Relaxed structures: LaBC

Films of LaBC with (100) faces were cut to different thicknesses. Each has the bulk's composition, and bare surfaces. The in-plane lattice was held at the bulk's, and all atoms relaxed.

LaBC (I4mm), relaxed in LDA+SOC (our DFT code):
{"group": "I4mm", "cell": {"a": 3.942, "c": 6.765}, "sites": [["B", "2a", 0, 0, 0.5984], ["C", "2a", 0, 0, 0.3934], ["La", "2a", 0, 0, 0.0082]]}

The (100) surface of LaBC (I4mm), 6.0 Å film, relaxed in r2SCAN (our DFT code):
9
Lattice="4.0662 0 0 0 6.9013 0 0 0 16.976" pbc="T T F"
B 2.033 0.524 6.329
La 2.033 3.676 6.633
C 2.033 6.071 6.722
La 0 0.056 8.488
C 0 2.809 8.488
B 0 4.198 8.488
La 2.033 3.676 10.343
C 2.033 6.071 10.254
B 2.033 0.524 10.647

The (100) surface of LaBC (I4mm), 6.0 Å film, relaxed in PBEsol (Quantum ESPRESSO):
9
Lattice="3.9772 0 0 0 6.8142 0 0 0 16.976" pbc="T T F"
B 1.989 0.529 6.359
La 1.989 3.586 6.679
C 1.989 5.985 6.772
La 0 0.071 8.488
C 0 2.789 8.488
B 0 4.197 8.488
C 1.989 5.985 10.204
La 1.989 3.586 10.297
B 1.989 0.529 10.617

The (100) surface of LaBC (I4mm), 6.0 Å film, relaxed in LDA+SOC (our DFT code):
9
Lattice="3.9417 0 0 0 6.7646 0 0 0 16.976" pbc="T T F"
B 1.971 0.512 6.39
La 1.971 3.547 6.691
C 1.971 5.933 6.807
La 0 0.088 8.488
C 0 2.795 8.488
B 0 4.191 8.488
C 1.971 5.933 10.169
La 1.971 3.547 10.285
B 1.971 0.512 10.586

The (100) surface of LaBC (I4mm), 8.0 Å film, relaxed in r2SCAN (our DFT code):
12
Lattice="4.0662 0 0 0 6.9013 0 0 0 18.964" pbc="T T F"
La 2.033 3.25 6.619
B 2.033 6.843 6.989
C 2.033 5.569 7.617
C 0 3.223 7.989
B 0 4.671 8.251
La 0 0.599 8.866
La 2.033 4.05 10.098
B 2.033 1.22 10.713
C 2.033 6.674 10.975
C 0 2.118 11.347
B 0 3.392 11.975
La 0 6.7 12.345

The (100) surface of LaBC (I4mm), 8.0 Å film, relaxed in PBEsol (Quantum ESPRESSO):
12
Lattice="3.9772 0 0 0 6.8142 0 0 0 18.964" pbc="T T F"
La 1.989 3.112 6.652
B 1.989 6.773 7.037
C 1.989 5.479 7.665
C 0 3.19 8.047
B 0 4.677 8.169
La 0 0.618 8.935
La 1.989 4.026 10.029
B 1.989 1.27 10.795
C 1.989 6.597 10.917
C 0 2.072 11.299
B 0 3.366 11.927
La 0 6.519 12.312

The (100) surface of LaBC (I4mm), 8.0 Å film, relaxed in LDA+SOC (our DFT code):
12
Lattice="3.9417 0 0 0 6.7646 0 0 0 18.964" pbc="T T F"
La 1.971 3.085 6.666
B 1.971 6.72 7.062
C 1.971 5.44 7.692
C 0 3.171 8.054
B 0 4.648 8.176
La 0 0.612 8.94
La 1.971 3.995 10.024
B 1.971 1.265 10.788
C 1.971 6.553 10.91
C 0 2.057 11.272
B 0 3.338 11.901
La 0 6.468 12.298

The (100) surface of LaBC (I4mm), 9.9 Å film, relaxed in r2SCAN (our DFT code):
15
Lattice="4.0662 0 0 0 6.9013 0 0 0 20.952" pbc="T T F"
La 2.033 3.252 6.625
B 2.033 6.68 6.731
C 2.033 5.495 7.486
C 0 2.974 7.961
La 0 0.316 8.534
B 0 4.317 8.467
C 2.033 0.028 10.476
B 2.033 1.415 10.476
La 2.033 4.249 10.476
La 0 0.316 12.418
B 0 4.317 12.485
C 0 2.974 12.991
C 2.033 5.495 13.466
B 2.033 6.68 14.221
La 2.033 3.252 14.327

The (100) surface of LaBC (I4mm), 9.9 Å film, relaxed in PBEsol (Quantum ESPRESSO):
15
Lattice="3.9772 0 0 0 6.8142 0 0 0 20.952" pbc="T T F"
La 1.989 3.158 6.696
B 1.989 6.487 6.888
C 1.989 5.321 7.715
C 0 2.968 8.057
B 0 4.391 8.414
La 0 0.381 8.616
C 1.989 0.047 10.476
B 1.989 1.444 10.476
La 1.989 4.204 10.476
La 0 0.381 12.336
B 0 4.391 12.538
C 0 2.968 12.895
C 1.989 5.321 13.237
B 1.989 6.487 14.064
La 1.989 3.158 14.256

The (100) surface of LaBC (I4mm), 9.9 Å film, relaxed in LDA+SOC (our DFT code):
15
Lattice="3.9417 0 0 0 6.7646 0 0 0 20.952" pbc="T T F"
La 1.971 3.13 6.728
B 1.971 6.424 6.933
C 1.971 5.273 7.761
C 0 2.956 8.088
B 0 4.373 8.426
La 0 0.387 8.636
C 1.971 0.047 10.476
B 1.971 1.432 10.476
La 1.971 4.169 10.476
La 0 0.387 12.316
B 0 4.373 12.526
C 0 2.956 12.864
C 1.971 5.273 13.191
B 1.971 6.424 14.019
La 1.971 3.13 14.224
